Relaxed structures: Nb3ZnIn2

In Nb3ZnIn2, a fraction x of the In atoms was replaced by Mg. Every composition used one cell of 12 atoms with 4 of these sites, and the atoms and the lattice relaxed.

Nb6Zn2MgIn3 (I4mm), relaxed in PBEsol (VASP):
{"group": "I4mm", "cell": {"a": 4.069, "c": 25.571}, "sites": [["In", "2a", 0, 0, 0.4116], ["In", "2a", 0, 0, 0.5878], ["In", "2a", 0, 0, 0.9121], ["Mg", "2a", 0, 0, 0.0879], ["Nb", "4b", 0, 0.5, 0.1767], ["Nb", "4b", 0, 0.5, 0.3239], ["Nb", "4b", 0, 0.5, 0.4996], ["Zn", "2a", 0, 0, 0.25], ["Zn", "2a", 0, 0, 0.7502]]}

Nb3ZnMgIn (I4/mmm), relaxed in PBEsol (VASP):
{"group": "I4/mmm", "cell": {"a": 4.016, "c": 25.975}, "sites": [["In", "4e", 0, 0, 0.1623], ["Mg", "4e", 0, 0, 0.3378], ["Nb", "4d", 0, 0.5, 0.25], ["Nb", "8g", 0, 0.5, 0.0739], ["Zn", "2a", 0, 0, 0], ["Zn", "2b", 0, 0, 0.5]]}

Nb6Zn2Mg3In (I4mm), relaxed in PBEsol (VASP):
{"group": "I4mm", "cell": {"a": 3.987, "c": 26.427}, "sites": [["In", "2a", 0, 0, 0.4115], ["Mg", "2a", 0, 0, 0.0874], ["Mg", "2a", 0, 0, 0.5874], ["Mg", "2a", 0, 0, 0.912], ["Nb", "4b", 0, 0.5, 0.1778], ["Nb", "4b", 0, 0.5, 0.3242], ["Nb", "4b", 0, 0.5, 0.4982], ["Zn", "2a", 0, 0, 0.2506], ["Zn", "2a", 0, 0, 0.7508]]}

Nb3ZnMg2 (P4/mmm), relaxed in r2SCAN (VASP):
{"group": "P4/mmm", "cell": {"a": 2.817, "c": 13.555}, "sites": [["Mg", "2h", 0.5, 0.5, 0.1766], ["Nb", "1a", 0, 0, 0], ["Nb", "2g", 0, 0, 0.3553], ["Zn", "1d", 0.5, 0.5, 0.5]]}

Nb3ZnMg2 (P4/mmm), relaxed in PBEsol (VASP):
{"group": "P4/mmm", "cell": {"a": 2.795, "c": 13.462}, "sites": [["Mg", "2h", 0.5, 0.5, 0.1766], ["Nb", "1a", 0, 0, 0], ["Nb", "2g", 0, 0, 0.355], ["Zn", "1d", 0.5, 0.5, 0.5]]}
